Relaxed structures: Ta2C

Biaxial strain was applied to Ta2C in the (0001) plane. Positive strain is tensile. The atoms and the rest of the lattice relaxed, so that the only stress is the imposed one.

Ta2C (P-3m1), relaxed in revPBE (Quantum ESPRESSO):
{"group": "P-3m1", "cell": {"a": 3.13, "c": 4.975}, "sites": [["C", "1a", 0, 0, 0], ["Ta", "2d", "1/3", "2/3", 0.2526]]}

Ta2C (P-3m1), -0.5% biaxial strain in the (0001) plane, relaxed in PBEsol (VASP):
{"group": "P-3m1", "cell": {"a": 3.082, "c": 4.937}, "sites": [["C", "1a", 0, 0, 0], ["Ta", "2d", "1/3", "2/3", 0.2533]]}

Ta2C (P-3m1), -0.5% biaxial strain in the (0001) plane, relaxed in revPBE (Quantum ESPRESSO):
{"group": "P-3m1", "cell": {"a": 3.114, "c": 4.989}, "sites": [["C", "1a", 0, 0, 0], ["Ta", "2d", "1/3", "2/3", 0.2528]]}

Ta2C (P-3m1), -0.5% biaxial strain in the (0001) plane, relaxed in LDA (SIESTA):
{"group": "P-3m1", "cell": {"a": 3.06, "c": 4.903}, "sites": [["C", "1a", 0, 0, 0], ["Ta", "2d", "1/3", "2/3", 0.254]]}

Ta2C (P-3m1), -1% biaxial strain in the (0001) plane, relaxed in PBEsol (VASP):
{"group": "P-3m1", "cell": {"a": 3.066, "c": 4.952}, "sites": [["C", "1a", 0, 0, 0], ["Ta", "2d", "1/3", "2/3", 0.2536]]}

Ta2C (P-3m1), -1% biaxial strain in the (0001) plane, relaxed in revPBE (Quantum ESPRESSO):
{"group": "P-3m1", "cell": {"a": 3.099, "c": 5.004}, "sites": [["C", "1a", 0, 0, 0], ["Ta", "2d", "1/3", "2/3", 0.253]]}

Ta2C (P-3m1), -1% biaxial strain in the (0001) plane, relaxed in LDA (SIESTA):
{"group": "P-3m1", "cell": {"a": 3.045, "c": 4.918}, "sites": [["C", "1a", 0, 0, 0], ["Ta", "2d", "1/3", "2/3", 0.2543]]}

Ta2C (P-3m1), -1.5% biaxial strain in the (0001) plane, relaxed in PBEsol (VASP):
{"group": "P-3m1", "cell": {"a": 3.051, "c": 4.967}, "sites": [["C", "1a", 0, 0, 0], ["Ta", "2d", "1/3", "2/3", 0.2538]]}

Ta2C (P-3m1), -1.5% biaxial strain in the (0001) plane, relaxed in revPBE (Quantum ESPRESSO):
{"group": "P-3m1", "cell": {"a": 3.083, "c": 5.018}, "sites": [["C", "1a", 0, 0, 0], ["Ta", "2d", "1/3", "2/3", 0.2532]]}

Ta2C (P-3m1), -1.5% biaxial strain in the (0001) plane, relaxed in r2SCAN (VASP):
{"group": "P-3m1", "cell": {"a": 3.067, "c": 4.989}, "sites": [["C", "1a", 0, 0, 0], ["Ta", "2d", "1/3", "2/3", 0.2541]]}

Ta2C (P-3m1), -1.5% biaxial strain in the (0001) plane, relaxed in LDA (SIESTA):
{"group": "P-3m1", "cell": {"a": 3.03, "c": 4.933}, "sites": [["C", "1a", 0, 0, 0], ["Ta", "2d", "1/3", "2/3", 0.2545]]}

Ta2C (P-3m1), -1.5% biaxial strain in the (0001) plane, other dimensions held, relaxed in PBEsol (VASP):
{"group": "P-3m1", "cell": {"a": 3.051, "c": 4.923}, "sites": [["C", "1a", 0, 0, 0], ["Ta", "2d", "1/3", "2/3", 0.2545]]}

Ta2C (P-3m1), -1.5% biaxial strain in the (0001) plane, other dimensions held, relaxed in revPBE (Quantum ESPRESSO):
{"group": "P-3m1", "cell": {"a": 3.083, "c": 4.975}, "sites": [["C", "1a", 0, 0, 0], ["Ta", "2d", "1/3", "2/3", 0.2538]]}

Ta2C (P-3m1), -1.5% biaxial strain in the (0001) plane, other dimensions held, relaxed in LDA (SIESTA):
{"group": "P-3m1", "cell": {"a": 3.03, "c": 4.888}, "sites": [["C", "1a", 0, 0, 0], ["Ta", "2d", "1/3", "2/3", 0.2551]]}
